Relaxed structures: Cs2NaYCl6

In Cs2NaYCl6, a fraction x of the Cs atoms was replaced by Rb. Every composition used one cell of 10 atoms with 2 of these sites, and the atoms and the lattice relaxed.

CsRbNaYCl6 (F-43m), relaxed in LDA (GPAW):
{"group": "F-43m", "cell": {"a": 10.346}, "sites": [["Cl", "24f", 0, 0, 0.2478], ["Cs", "4d", 0.25, 0.25, 0.75], ["Na", "4b", 0, 0, 0.5], ["Rb", "4c", 0.25, 0.25, 0.25], ["Y", "4a", 0, 0, 0]]}

Rb2NaYCl6 (Fm-3m), unstable to distortion according to a learned potential, relaxed in PBEsol (VASP):
{"group": "Fm-3m", "cell": {"a": 10.564}, "sites": [["Cl", "24e", 0, 0, 0.2456], ["Na", "4b", 0, 0, 0.5], ["Rb", "8c", 0.25, 0.25, 0.25], ["Y", "4a", 0, 0, 0]]}

Rb2NaYCl6 (Fm-3m), unstable to distortion according to a learned potential, relaxed in r2SCAN (GPAW):
{"group": "Fm-3m", "cell": {"a": 10.619}, "sites": [["Cl", "24e", 0, 0, 0.2461], ["Na", "4b", 0, 0, 0.5], ["Rb", "8c", 0.25, 0.25, 0.25], ["Y", "4a", 0, 0, 0]]}
